Relaxed structures: Pb4S3Te

In Pb4S3Te, one S atom in 12 (site 2 of 2) was replaced by P, As or Br. All runs used one cell of 32 atoms, in which the atoms and the lattice relaxed.

Pb4S3Te (Cmmm), relaxed in SG4 (VASP):
{"group": "Cmmm", "cell": {"a": 8.518, "b": 12.063, "c": 4.263}, "sites": [["Pb", "4g", 0.2325, 0.5, 0], ["Pb", "4j", 0, 0.2583, 0.5], ["S", "2c", 0, 0.5, 0.5], ["S", "4e", 0.25, 0.25, 0], ["Te", "2d", 0, 0, 0.5]]}

P substituting for S (site 2 of 2) in Pb4S3Te (Cmmm), 1 in 12, relaxed in r2SCAN (VASP):
{"group": "Immm", "cell": {"a": 8.582, "b": 12.219, "c": 17.362}, "sites": [["P", "2b", 0, 0.5, 0.5], ["Pb", "4g", 0, 0.2595, 0], ["Pb", "4h", 0, 0.2612, 0.5], ["Pb", "8l", 0, 0.2574, 0.2486], ["Pb", "8m", 0.2294, 0.5, 0.3781], ["Pb", "8m", 0.2344, 0.5, 0.126], ["S", "2d", 0, 0.5, 0], ["S", "4j", 0, 0.5, 0.2502], ["S", "16o", 0.2496, 0.2501, 0.125], ["Te", "2a", 0, 0, 0], ["Te", "2c", 0, 0, 0.5], ["Te", "4i", 0, 0, 0.2507]]}

P substituting for S (site 2 of 2) in Pb4S3Te (Cmmm), 1 in 12, relaxed in PBEsol (Quantum ESPRESSO):
{"group": "Immm", "cell": {"a": 8.461, "b": 12.063, "c": 17.126}, "sites": [["P", "2b", 0, 0.5, 0.5], ["Pb", "4g", 0, 0.2593, 0], ["Pb", "4h", 0, 0.2613, 0.5], ["Pb", "8l", 0, 0.2577, 0.2493], ["Pb", "8m", 0.229, 0.5, 0.3779], ["Pb", "8m", 0.2341, 0.5, 0.1258], ["S", "2d", 0, 0.5, 0], ["S", "4j", 0, 0.5, 0.25], ["S", "16o", 0.2496, 0.2501, 0.1251], ["Te", "2a", 0, 0, 0], ["Te", "2c", 0, 0, 0.5], ["Te", "4i", 0, 0, 0.2501]]}

As substituting for S (site 2 of 2) in Pb4S3Te (Cmmm), 1 in 12, spin-polarized, relaxed in r2SCAN (VASP):
{"group": "Immm", "cell": {"a": 8.627, "b": 12.214, "c": 17.387}, "sites": [["As", "2b", 0, 0.5, 0.5], ["Pb", "4g", 0, 0.259, 0], ["Pb", "4h", 0, 0.2583, 0.5], ["Pb", "8l", 0, 0.2577, 0.2486], ["Pb", "8m", 0.2325, 0.5, 0.1259], ["Pb", "8m", 0.2337, 0.5, 0.3759], ["S", "2d", 0, 0.5, 0], ["S", "4j", 0, 0.5, 0.2497], ["S", "16o", 0.2489, 0.2503, 0.1251], ["Te", "2a", 0, 0, 0], ["Te", "2c", 0, 0, 0.5], ["Te", "4i", 0, 0, 0.2525]]}

As substituting for S (site 2 of 2) in Pb4S3Te (Cmmm), 1 in 12, spin-polarized, relaxed in PBEsol (Quantum ESPRESSO):
{"group": "Immm", "cell": {"a": 8.503, "b": 12.058, "c": 17.162}, "sites": [["As", "2b", 0, 0.5, 0.5], ["Pb", "4g", 0, 0.2588, 0], ["Pb", "4h", 0, 0.2582, 0.5], ["Pb", "8l", 0, 0.2581, 0.2494], ["Pb", "8m", 0.2321, 0.5, 0.1256], ["Pb", "8m", 0.2338, 0.5, 0.3755], ["S", "2d", 0, 0.5, 0], ["S", "4j", 0, 0.5, 0.2497], ["S", "16o", 0.2491, 0.2503, 0.1252], ["Te", "2a", 0, 0, 0], ["Te", "2c", 0, 0, 0.5], ["Te", "4i", 0, 0, 0.2525]]}

Br substituting for S (site 2 of 2) in Pb4S3Te (Cmmm), 1 in 12, relaxed in r2SCAN (VASP):
{"group": "Immm", "cell": {"a": 8.729, "b": 12.31, "c": 17.353}, "sites": [["Br", "2b", 0, 0.5, 0.5], ["Pb", "4g", 0, 0.2561, 0], ["Pb", "4h", 0, 0.2473, 0.5], ["Pb", "8l", 0, 0.2599, 0.2526], ["Pb", "8m", 0.2271, 0.5, 0.1236], ["Pb", "8m", 0.2472, 0.5, 0.3672], ["S", "2d", 0, 0.5, 0], ["S", "4j", 0, 0.5, 0.2495], ["S", "16o", 0.2497, 0.25, 0.3749], ["Te", "2a", 0, 0, 0], ["Te", "2c", 0, 0, 0.5], ["Te", "4i", 0, 0, 0.2549]]}

Br substituting for S (site 2 of 2) in Pb4S3Te (Cmmm), 1 in 12, relaxed in PBEsol (Quantum ESPRESSO):
{"group": "Immm", "cell": {"a": 8.61, "b": 12.14, "c": 17.109}, "sites": [["Br", "2b", 0, 0.5, 0.5], ["Pb", "4g", 0, 0.2566, 0], ["Pb", "4h", 0, 0.2481, 0.5], ["Pb", "8l", 0, 0.2598, 0.2513], ["Pb", "8m", 0.2269, 0.5, 0.1235], ["Pb", "8m", 0.2466, 0.5, 0.3674], ["S", "2d", 0, 0.5, 0], ["S", "4j", 0, 0.5, 0.2497], ["S", "16o", 0.2499, 0.2501, 0.1251], ["Te", "2a", 0, 0, 0], ["Te", "2c", 0, 0, 0.5], ["Te", "4i", 0, 0, 0.2558]]}

Br substituting for S (site 2 of 2) in Pb4S3Te (Cmmm), 1 in 12, relaxed in SG4 (VASP):
{"group": "Immm", "cell": {"a": 8.6, "b": 12.122, "c": 17.079}, "sites": [["Br", "2b", 0, 0.5, 0.5], ["Pb", "4g", 0, 0.2569, 0], ["Pb", "4h", 0, 0.2482, 0.5], ["Pb", "8l", 0, 0.26, 0.2509], ["Pb", "8m", 0.2265, 0.5, 0.1235], ["Pb", "8m", 0.2465, 0.5, 0.3672], ["S", "2d", 0, 0.5, 0], ["S", "4j", 0, 0.5, 0.2498], ["S", "16o", 0.2498, 0.25, 0.1251], ["Te", "2a", 0, 0, 0], ["Te", "2c", 0, 0, 0.5], ["Te", "4i", 0, 0, 0.2562]]}
